Crystal record: Li2Sc2SiGe3O12 (P1)

Li2Sc2SiGe3O12 was modelled from LiAlGe2O6 (C2/c; itself made from LiAlSi2O6 by substitution) by replacing 25% of the Ge by Si in an ordered pattern, then replacing Al by Sc.

The geometry is from PBE (VASP, 520 eV cutoff). Single-point runs followed with the hybrid PBE0 (VASP). Values from the machine-learned potential MACE-MPA-0 follow a separate relaxation.

Computing times, on virtual CPUs of a shared server
Method | k-points | One run
PBE (VASP) | 3×3×4 | 4.9 min on 2 CPUs
PBE0 (VASP) | 2×2×2 | 5.3 min on 6 CPUs
MACE-MPA-0 | n/a | under 1 s on 1 CPU
One run is the wall time to compute the 20-atom cell from scratch, at fixed geometry with those k-points, plus any analysis of its bands, orbitals and charges, which differs between methods.

The crystal is triclinic (P1). Its primitive cell in extended XYZ format, in Å:
20
Lattice="1.8642 -4.5599 4.9342 1.8879 4.488 4.8779 -5.5669 0.0123 -0.0932" pbc="T T T"
Li -2.289 -2.244 4.945
Li 0.527 2.086 4.835
O -3.251 0.789 1.118
O -1.378 0.719 8.647
O 1.403 -0.836 8.696
O -0.483 -0.825 1.066
O -3.177 2.273 3.49
O -1.465 2.312 6.108
O 1.354 -2.42 6.192
O -0.475 -2.312 3.7
O -2.08 -0.147 3.364
O -2.464 -0.406 6.214
O 0.321 0.316 6.256
O 0.81 0.259 3.417
Sc -2.325 3.535 4.8
Sc 0.429 -3.626 4.923
Si -3.285 0.816 2.773
Ge -1.295 0.769 6.876
Ge 1.487 -0.859 6.925
Ge -0.512 -0.796 2.843

Property | PBE | PBE0 | MACE-MPA-0
Band gap (eV) | 3.86 | 6.44 | n/a
Formation energy (eV/atom) | −2.409 | n/a | −2.564
Volume per atom (Å³) | 12.28 | n/a | 12.30
Bulk modulus (GPa) | n/a | n/a | 101

In PBE the gap is indirect; the valence edge is mainly O p; the conduction edge is mainly O s, Ge s and O p.

At 0 K, MACE-MPA-0 finds no imaginary vibration at the zone centre.